Relaxed structures: ScCoIr2B2

Biaxial strain was applied to ScCoIr2B2 in the (010) plane. Positive strain is tensile. Indices refer to the conventional cell of the ordered crystal (Cccm). On the hexagonal axes of the simpler crystal in which Co and Ir aren't told apart, (010) is of the type {10-10}. The atoms and the rest of the lattice relaxed, so that the only stress is the imposed one.

ScCoIr2B2 (Cccm), relaxed in GAM (VASP):
{"group": "Cccm", "cell": {"a": 5.25, "b": 9.283, "c": 5.872}, "sites": [["B", "8h", 0, 0.3276, 0.25], ["Co", "4e", 0.25, 0.25, 0], ["Ir", "4d", 0, 0.5, 0], ["Ir", "4f", 0.25, 0.25, 0.5], ["Sc", "4a", 0, 0, 0.25]]}

ScCoIr2B2 (Cccm), relaxed in r2SCAN+SOC (our DFT code):
{"group": "Cccm", "cell": {"a": 5.176, "b": 9.231, "c": 6.03}, "sites": [["B", "8h", 0, 0.3276, 0.25], ["Co", "4e", 0.25, 0.25, 0], ["Ir", "4d", 0, 0.5, 0], ["Ir", "4f", 0.25, 0.25, 0.5], ["Sc", "4a", 0, 0, 0.25]]}

ScCoIr2B2 (Cccm), relaxed in HSE03 (our DFT code):
{"group": "Cccm", "cell": {"a": 5.232, "b": 9.342, "c": 5.855}, "sites": [["B", "8h", 0, 0.3285, 0.25], ["Co", "4e", 0.25, 0.25, 0], ["Ir", "4d", 0, 0.5, 0], ["Ir", "4f", 0.25, 0.25, 0.5], ["Sc", "4a", 0, 0, 0.25]]}

ScCoIr2B2 (Cccm), -2% biaxial strain in the (010) plane, relaxed in r2SCAN (our DFT code):
{"group": "Cccm", "cell": {"a": 5.08, "b": 9.403, "c": 5.894}, "sites": [["B", "8h", 0, 0.3295, 0.25], ["Co", "4e", 0.25, 0.25, 0], ["Ir", "4d", 0, 0.5, 0], ["Ir", "4f", 0.25, 0.25, 0.5], ["Sc", "4a", 0, 0, 0.25]]}

ScCoIr2B2 (Cccm), -2% biaxial strain in the (010) plane, relaxed in PBEsol (our DFT code):
{"group": "Cccm", "cell": {"a": 5.027, "b": 9.299, "c": 5.953}, "sites": [["B", "8h", 0, 0.3293, 0.25], ["Co", "4e", 0.25, 0.25, 0], ["Ir", "4d", 0, 0.5, 0], ["Ir", "4f", 0.25, 0.25, 0.5], ["Sc", "4a", 0, 0, 0.25]]}

ScCoIr2B2 (Cccm), -2% biaxial strain in the (010) plane, relaxed in GAM (VASP):
{"group": "Cccm", "cell": {"a": 5.145, "b": 9.437, "c": 5.753}, "sites": [["B", "8h", 0, 0.3301, 0.25], ["Co", "4e", 0.25, 0.25, 0], ["Ir", "4d", 0, 0.5, 0], ["Ir", "4f", 0.25, 0.25, 0.5], ["Sc", "4a", 0, 0, 0.25]]}

ScCoIr2B2 (Cccm), -2% biaxial strain in the (010) plane, relaxed in r2SCAN+SOC (our DFT code):
{"group": "Cccm", "cell": {"a": 5.072, "b": 9.387, "c": 5.909}, "sites": [["B", "8h", 0, 0.3295, 0.25], ["Co", "4e", 0.25, 0.25, 0], ["Ir", "4d", 0, 0.5, 0], ["Ir", "4f", 0.25, 0.25, 0.5], ["Sc", "4a", 0, 0, 0.25]]}

ScCoIr2B2 (Cccm), -2% biaxial strain in the (010) plane, relaxed in HSE03 (our DFT code):
{"group": "Cccm", "cell": {"a": 5.128, "b": 9.512, "c": 5.737}, "sites": [["B", "8h", 0, 0.331, 0.25], ["Co", "4e", 0.25, 0.25, 0], ["Ir", "4d", 0, 0.5, 0], ["Ir", "4f", 0.25, 0.25, 0.5], ["Sc", "4a", 0, 0, 0.25]]}

ScCoIr2B2 (Cccm), -2% biaxial strain in the (010) plane, relaxed in HSE06 (our DFT code):
{"group": "Cccm", "cell": {"a": 5.143, "b": 9.538, "c": 5.695}, "sites": [["B", "8h", 0, 0.3314, 0.25], ["Co", "4e", 0.25, 0.25, 0], ["Ir", "4d", 0, 0.5, 0], ["Ir", "4f", 0.25, 0.25, 0.5], ["Sc", "4a", 0, 0, 0.25]]}

ScCoIr2B2 (Cccm), -1% biaxial strain in the (010) plane, relaxed in r2SCAN (our DFT code):
{"group": "Cccm", "cell": {"a": 5.132, "b": 9.324, "c": 5.954}, "sites": [["B", "8h", 0, 0.3285, 0.25], ["Co", "4e", 0.25, 0.25, 0], ["Ir", "4d", 0, 0.5, 0], ["Ir", "4f", 0.25, 0.25, 0.5], ["Sc", "4a", 0, 0, 0.25]]}

ScCoIr2B2 (Cccm), -1% biaxial strain in the (010) plane, relaxed in PBEsol (our DFT code):
{"group": "Cccm", "cell": {"a": 5.078, "b": 9.222, "c": 6.014}, "sites": [["B", "8h", 0, 0.3284, 0.25], ["Co", "4e", 0.25, 0.25, 0], ["Ir", "4d", 0, 0.5, 0], ["Ir", "4f", 0.25, 0.25, 0.5], ["Sc", "4a", 0, 0, 0.25]]}

ScCoIr2B2 (Cccm), -1% biaxial strain in the (010) plane, relaxed in GAM (VASP):
{"group": "Cccm", "cell": {"a": 5.198, "b": 9.358, "c": 5.812}, "sites": [["B", "8h", 0, 0.3288, 0.25], ["Co", "4e", 0.25, 0.25, 0], ["Ir", "4d", 0, 0.5, 0], ["Ir", "4f", 0.25, 0.25, 0.5], ["Sc", "4a", 0, 0, 0.25]]}

ScCoIr2B2 (Cccm), -1% biaxial strain in the (010) plane, relaxed in r2SCAN+SOC (our DFT code):
{"group": "Cccm", "cell": {"a": 5.124, "b": 9.308, "c": 5.97}, "sites": [["B", "8h", 0, 0.3285, 0.25], ["Co", "4e", 0.25, 0.25, 0], ["Ir", "4d", 0, 0.5, 0], ["Ir", "4f", 0.25, 0.25, 0.5], ["Sc", "4a", 0, 0, 0.25]]}

ScCoIr2B2 (Cccm), -1% biaxial strain in the (010) plane, relaxed in HSE03 (our DFT code):
{"group": "Cccm", "cell": {"a": 5.18, "b": 9.423, "c": 5.796}, "sites": [["B", "8h", 0, 0.3296, 0.25], ["Co", "4e", 0.25, 0.25, 0], ["Ir", "4d", 0, 0.5, 0], ["Ir", "4f", 0.25, 0.25, 0.5], ["Sc", "4a", 0, 0, 0.25]]}

ScCoIr2B2 (Cccm), -1% biaxial strain in the (010) plane, relaxed in HSE06 (our DFT code):
{"group": "Cccm", "cell": {"a": 5.196, "b": 9.452, "c": 5.753}, "sites": [["B", "8h", 0, 0.3302, 0.25], ["Co", "4e", 0.25, 0.25, 0], ["Ir", "4d", 0, 0.5, 0], ["Ir", "4f", 0.25, 0.25, 0.5], ["Sc", "4a", 0, 0, 0.25]]}

ScCoIr2B2 (Cccm), +1% biaxial strain in the (010) plane, relaxed in r2SCAN (our DFT code):
{"group": "Cccm", "cell": {"a": 5.236, "b": 9.177, "c": 6.074}, "sites": [["B", "8h", 0, 0.3269, 0.25], ["Co", "4e", 0.25, 0.25, 0], ["Ir", "4d", 0, 0.5, 0], ["Ir", "4f", 0.25, 0.25, 0.5], ["Sc", "4a", 0, 0, 0.25]]}

ScCoIr2B2 (Cccm), +1% biaxial strain in the (010) plane, relaxed in PBEsol (our DFT code):
{"group": "Cccm", "cell": {"a": 5.181, "b": 9.086, "c": 6.135}, "sites": [["B", "8h", 0, 0.3273, 0.25], ["Co", "4e", 0.25, 0.25, 0], ["Ir", "4d", 0, 0.5, 0], ["Ir", "4f", 0.25, 0.25, 0.5], ["Sc", "4a", 0, 0, 0.25]]}

ScCoIr2B2 (Cccm), +1% biaxial strain in the (010) plane, relaxed in GAM (VASP):
{"group": "Cccm", "cell": {"a": 5.303, "b": 9.214, "c": 5.929}, "sites": [["B", "8h", 0, 0.3265, 0.25], ["Co", "4e", 0.25, 0.25, 0], ["Ir", "4d", 0, 0.5, 0], ["Ir", "4f", 0.25, 0.25, 0.5], ["Sc", "4a", 0, 0, 0.25]]}

ScCoIr2B2 (Cccm), +1% biaxial strain in the (010) plane, relaxed in r2SCAN+SOC (our DFT code):
{"group": "Cccm", "cell": {"a": 5.228, "b": 9.159, "c": 6.09}, "sites": [["B", "8h", 0, 0.3269, 0.25], ["Co", "4e", 0.25, 0.25, 0], ["Ir", "4d", 0, 0.5, 0], ["Ir", "4f", 0.25, 0.25, 0.5], ["Sc", "4a", 0, 0, 0.25]]}

ScCoIr2B2 (Cccm), +1% biaxial strain in the (010) plane, relaxed in HSE03 (our DFT code):
{"group": "Cccm", "cell": {"a": 5.285, "b": 9.271, "c": 5.913}, "sites": [["B", "8h", 0, 0.3277, 0.25], ["Co", "4e", 0.25, 0.25, 0], ["Ir", "4d", 0, 0.5, 0], ["Ir", "4f", 0.25, 0.25, 0.5], ["Sc", "4a", 0, 0, 0.25]]}

ScCoIr2B2 (Cccm), +1% biaxial strain in the (010) plane, relaxed in HSE06 (our DFT code):
{"group": "Cccm", "cell": {"a": 5.301, "b": 9.299, "c": 5.869}, "sites": [["B", "8h", 0, 0.3281, 0.25], ["Co", "4e", 0.25, 0.25, 0], ["Ir", "4d", 0, 0.5, 0], ["Ir", "4f", 0.25, 0.25, 0.5], ["Sc", "4a", 0, 0, 0.25]]}

ScCoIr2B2 (Cccm), +2% biaxial strain in the (010) plane, relaxed in r2SCAN (our DFT code):
{"group": "Cccm", "cell": {"a": 5.288, "b": 9.109, "c": 6.134}, "sites": [["B", "8h", 0, 0.3263, 0.25], ["Co", "4e", 0.25, 0.25, 0], ["Ir", "4d", 0, 0.5, 0], ["Ir", "4f", 0.25, 0.25, 0.5], ["Sc", "4a", 0, 0, 0.25]]}

ScCoIr2B2 (Cccm), +2% biaxial strain in the (010) plane, relaxed in PBEsol (our DFT code):
{"group": "Cccm", "cell": {"a": 5.232, "b": 9.024, "c": 6.196}, "sites": [["B", "8h", 0, 0.327, 0.25], ["Co", "4e", 0.25, 0.25, 0], ["Ir", "4d", 0, 0.5, 0], ["Ir", "4f", 0.25, 0.25, 0.5], ["Sc", "4a", 0, 0, 0.25]]}

ScCoIr2B2 (Cccm), +2% biaxial strain in the (010) plane, relaxed in GAM (VASP):
{"group": "Cccm", "cell": {"a": 5.355, "b": 9.147, "c": 5.988}, "sites": [["B", "8h", 0, 0.3257, 0.25], ["Co", "4e", 0.25, 0.25, 0], ["Ir", "4d", 0, 0.5, 0], ["Ir", "4f", 0.25, 0.25, 0.5], ["Sc", "4a", 0, 0, 0.25]]}

ScCoIr2B2 (Cccm), +2% biaxial strain in the (010) plane, relaxed in r2SCAN+SOC (our DFT code):
{"group": "Cccm", "cell": {"a": 5.28, "b": 9.091, "c": 6.151}, "sites": [["B", "8h", 0, 0.3264, 0.25], ["Co", "4e", 0.25, 0.25, 0], ["Ir", "4d", 0, 0.5, 0], ["Ir", "4f", 0.25, 0.25, 0.5], ["Sc", "4a", 0, 0, 0.25]]}

ScCoIr2B2 (Cccm), +2% biaxial strain in the (010) plane, relaxed in HSE03 (our DFT code):
{"group": "Cccm", "cell": {"a": 5.337, "b": 9.203, "c": 5.971}, "sites": [["B", "8h", 0, 0.327, 0.25], ["Co", "4e", 0.25, 0.25, 0], ["Ir", "4d", 0, 0.5, 0], ["Ir", "4f", 0.25, 0.25, 0.5], ["Sc", "4a", 0, 0, 0.25]]}

ScCoIr2B2 (Cccm), +2% biaxial strain in the (010) plane, relaxed in HSE06 (our DFT code):
{"group": "Cccm", "cell": {"a": 5.353, "b": 9.228, "c": 5.927}, "sites": [["B", "8h", 0, 0.3272, 0.25], ["Co", "4e", 0.25, 0.25, 0], ["Ir", "4d", 0, 0.5, 0], ["Ir", "4f", 0.25, 0.25, 0.5], ["Sc", "4a", 0, 0, 0.25]]}

ScCoIr2B2 (Cccm), +2% biaxial strain in the (010) plane, other dimensions held, relaxed in r2SCAN (our DFT code):
{"group": "Cccm", "cell": {"a": 5.288, "b": 9.249, "c": 6.134}, "sites": [["B", "8h", 0, 0.3272, 0.25], ["Co", "4e", 0.25, 0.25, 0], ["Ir", "4d", 0, 0.5, 0], ["Ir", "4f", 0.25, 0.25, 0.5], ["Sc", "4a", 0, 0, 0.25]]}

ScCoIr2B2 (Cccm), +2% biaxial strain in the (010) plane, other dimensions held, relaxed in PBEsol (our DFT code):
{"group": "Cccm", "cell": {"a": 5.232, "b": 9.152, "c": 6.196}, "sites": [["B", "8h", 0, 0.3277, 0.25], ["Co", "4e", 0.25, 0.25, 0], ["Ir", "4d", 0, 0.5, 0], ["Ir", "4f", 0.25, 0.25, 0.5], ["Sc", "4a", 0, 0, 0.25]]}

ScCoIr2B2 (Cccm), +2% biaxial strain in the (010) plane, other dimensions held, relaxed in GAM (VASP):
{"group": "Cccm", "cell": {"a": 5.355, "b": 9.284, "c": 5.988}, "sites": [["B", "8h", 0, 0.3267, 0.25], ["Co", "4e", 0.25, 0.25, 0], ["Ir", "4d", 0, 0.5, 0], ["Ir", "4f", 0.25, 0.25, 0.5], ["Sc", "4a", 0, 0, 0.25]]}

ScCoIr2B2 (Cccm), +2% biaxial strain in the (010) plane, other dimensions held, relaxed in r2SCAN+SOC (our DFT code):
{"group": "Cccm", "cell": {"a": 5.28, "b": 9.231, "c": 6.151}, "sites": [["B", "8h", 0, 0.3272, 0.25], ["Co", "4e", 0.25, 0.25, 0], ["Ir", "4d", 0, 0.5, 0], ["Ir", "4f", 0.25, 0.25, 0.5], ["Sc", "4a", 0, 0, 0.25]]}

ScCoIr2B2 (Cccm), +2% biaxial strain in the (010) plane, other dimensions held, relaxed in HSE03 (our DFT code):
{"group": "Cccm", "cell": {"a": 5.337, "b": 9.342, "c": 5.971}, "sites": [["B", "8h", 0, 0.3279, 0.25], ["Co", "4e", 0.25, 0.25, 0], ["Ir", "4d", 0, 0.5, 0], ["Ir", "4f", 0.25, 0.25, 0.5], ["Sc", "4a", 0, 0, 0.25]]}

ScCoIr2B2 (Cccm), +2% biaxial strain in the (010) plane, other dimensions held, relaxed in HSE06 (our DFT code):
{"group": "Cccm", "cell": {"a": 5.353, "b": 9.374, "c": 5.927}, "sites": [["B", "8h", 0, 0.3283, 0.25], ["Co", "4e", 0.25, 0.25, 0], ["Ir", "4d", 0, 0.5, 0], ["Ir", "4f", 0.25, 0.25, 0.5], ["Sc", "4a", 0, 0, 0.25]]}
